Relaxed structures: Sc2TiO5

Biaxial strain was applied to Sc2TiO5 in the (001) plane. Positive strain is tensile. Indices refer to the conventional cell of the ordered crystal (Cmcm). The atoms and the rest of the lattice relaxed, so that the only stress is the imposed one.

Sc2TiO5 (Cmcm), relaxed in r2SCAN (VASP):
{"group": "Cmcm", "cell": {"a": 3.885, "b": 10.282, "c": 10.08}, "sites": [["O", "4c", 0, 0.2633, 0.25], ["O", "8f", 0, 0.049, 0.6206], ["O", "8f", 0, 0.2992, 0.5842], ["Sc", "8f", 0, 0.1418, 0.0651], ["Ti", "4c", 0, 0.1785, 0.75]]}

Sc2TiO5 (Cmcm), relaxed in PBEsol (VASP):
{"group": "Cmcm", "cell": {"a": 3.864, "b": 10.243, "c": 10.026}, "sites": [["O", "4c", 0, 0.2628, 0.75], ["O", "8f", 0, 0.0486, 0.1207], ["O", "8f", 0, 0.299, 0.0837], ["Sc", "8f", 0, 0.1418, 0.5646], ["Ti", "4c", 0, 0.179, 0.25]]}

Sc2TiO5 (Cmcm), +0.8% biaxial strain in the (001) plane, relaxed in r2SCAN (VASP):
{"group": "Cmcm", "cell": {"a": 3.916, "b": 10.364, "c": 10.027}, "sites": [["O", "4c", 0, 0.2637, 0.75], ["O", "8f", 0, 0.0491, 0.1204], ["O", "8f", 0, 0.299, 0.0841], ["Sc", "8f", 0, 0.142, 0.5654], ["Ti", "4c", 0, 0.1785, 0.25]]}

Sc2TiO5 (Cmcm), +0.8% biaxial strain in the (001) plane, relaxed in PBEsol (VASP):
{"group": "Cmcm", "cell": {"a": 3.895, "b": 10.325, "c": 9.972}, "sites": [["O", "4c", 0, 0.2633, 0.25], ["O", "8f", 0, 0.0487, 0.6205], ["O", "8f", 0, 0.2988, 0.5836], ["Sc", "8f", 0, 0.142, 0.0649], ["Ti", "4c", 0, 0.1789, 0.75]]}

Sc2TiO5 (Cmcm), +1.6% biaxial strain in the (001) plane, relaxed in r2SCAN (VASP):
{"group": "Cmcm", "cell": {"a": 3.947, "b": 10.447, "c": 9.978}, "sites": [["O", "4c", 0, 0.2639, 0.75], ["O", "8f", 0, 0.0492, 0.1203], ["O", "8f", 0, 0.2987, 0.084], ["Sc", "8f", 0, 0.1422, 0.5656], ["Ti", "4c", 0, 0.1784, 0.25]]}

Sc2TiO5 (Cmcm), +1.6% biaxial strain in the (001) plane, relaxed in PBEsol (VASP):
{"group": "Cmcm", "cell": {"a": 3.926, "b": 10.407, "c": 9.922}, "sites": [["O", "4c", 0, 0.2636, 0.25], ["O", "8f", 0, 0.0488, 0.6204], ["O", "8f", 0, 0.2985, 0.5834], ["Sc", "8f", 0, 0.1423, 0.0651], ["Ti", "4c", 0, 0.1789, 0.75]]}

Sc2TiO5 (Cmcm), +2.4% biaxial strain in the (001) plane, relaxed in r2SCAN (VASP):
{"group": "Cmcm", "cell": {"a": 3.978, "b": 10.529, "c": 9.932}, "sites": [["O", "4c", 0, 0.264, 0.75], ["O", "8f", 0, 0.0494, 0.1201], ["O", "8f", 0, 0.2983, 0.0838], ["Sc", "8f", 0, 0.1425, 0.5658], ["Ti", "4c", 0, 0.1784, 0.25]]}

Sc2TiO5 (Cmcm), +2.4% biaxial strain in the (001) plane, relaxed in PBEsol (VASP):
{"group": "Cmcm", "cell": {"a": 3.957, "b": 10.488, "c": 9.876}, "sites": [["O", "4c", 0, 0.2638, 0.25], ["O", "8f", 0, 0.0491, 0.6202], ["O", "8f", 0, 0.2982, 0.5833], ["Sc", "8f", 0, 0.1426, 0.0653], ["Ti", "4c", 0, 0.1788, 0.75]]}

Sc2TiO5 (Cmcm), +2.4% biaxial strain in the (001) plane, other dimensions held, relaxed in r2SCAN (VASP):
{"group": "Cmcm", "cell": {"a": 3.978, "b": 10.529, "c": 10.08}, "sites": [["O", "4c", 0, 0.2637, 0.75], ["O", "8f", 0, 0.0494, 0.1201], ["O", "8f", 0, 0.2976, 0.0839], ["Sc", "8f", 0, 0.143, 0.5652], ["Ti", "4c", 0, 0.177, 0.25]]}

Sc2TiO5 (Cmcm), +2.4% biaxial strain in the (001) plane, other dimensions held, relaxed in PBEsol (VASP):
{"group": "Cmcm", "cell": {"a": 3.957, "b": 10.488, "c": 10.026}, "sites": [["O", "4c", 0, 0.2635, 0.25], ["O", "8f", 0, 0.049, 0.6201], ["O", "8f", 0, 0.2974, 0.5833], ["Sc", "8f", 0, 0.1431, 0.0647], ["Ti", "4c", 0, 0.1773, 0.75]]}
